Relaxed structures: Hf5BN4

In Hf5BN4, a fraction x of the Hf atoms was replaced by Zr. Every composition used one cell of 10 atoms with 5 of these sites, and the atoms and the lattice relaxed.

Hf5BN4 (I4/m), relaxed in PBEsol (VASP):
{"group": "I4/m", "cell": {"a": 7.202, "c": 4.533}, "sites": [["B", "2b", 0, 0, 0.5], ["Hf", "2a", 0, 0, 0], ["Hf", "8h", 0.0995, 0.6984, 0.5], ["N", "8h", 0.1019, 0.6988, 0]]}

Hf4ZrBN4 (I4/m), relaxed in PBEsol (VASP):
{"group": "I4/m", "cell": {"a": 7.227, "c": 4.54}, "sites": [["B", "2b", 0, 0, 0.5], ["Hf", "8h", 0.0999, 0.6981, 0.5], ["N", "8h", 0.103, 0.6953, 0], ["Zr", "2a", 0, 0, 0]]}

Hf2Zr3BN4 (C2/m), relaxed in PBEsol (VASP):
{"group": "C2/m", "cell": {"a": 10.266, "b": 4.569, "c": 7.264, "beta": 134.95}, "sites": [["B", "2b", 0, 0.5, 0], ["Hf", "4i", 0.1972, 0, 0.597], ["N", "4i", 0.0992, 0, 0.793], ["N", "4i", 0.2004, 0.5, 0.5944], ["Zr", "2a", 0, 0, 0], ["Zr", "4i", 0.1008, 0.5, 0.7985]]}

HfZr4BN4 (Cm), relaxed in PBEsol (VASP):
{"group": "Cm", "cell": {"a": 10.299, "b": 4.583, "c": 7.282, "beta": 134.98}, "sites": [["B", "2a", 0.0015, 0.5, 0.0023], ["Hf", "2a", 0.3029, 0.5, 0.4034], ["N", "2a", 0.0984, 0, 0.7964], ["N", "2a", 0.2015, 0.5, 0.5953], ["N", "2a", 0.3016, 0, 0.4042], ["N", "2a", 0.3966, 0.5, 0.2015], ["Zr", "2a", 0.101, 0.5, 0.7981], ["Zr", "2a", 0.1969, 0, 0.5969], ["Zr", "2a", 0.4001, 0, 0.2026], ["Zr", "2a", 0.4997, 0.5, 0.9992]]}

Zr5BN4 (I4/m), relaxed in PBEsol (VASP):
{"group": "I4/m", "cell": {"a": 7.302, "c": 4.598}, "sites": [["B", "2b", 0, 0, 0.5], ["N", "8h", 0.1026, 0.6993, 0], ["Zr", "2a", 0, 0, 0], ["Zr", "8h", 0.1005, 0.6969, 0.5]]}
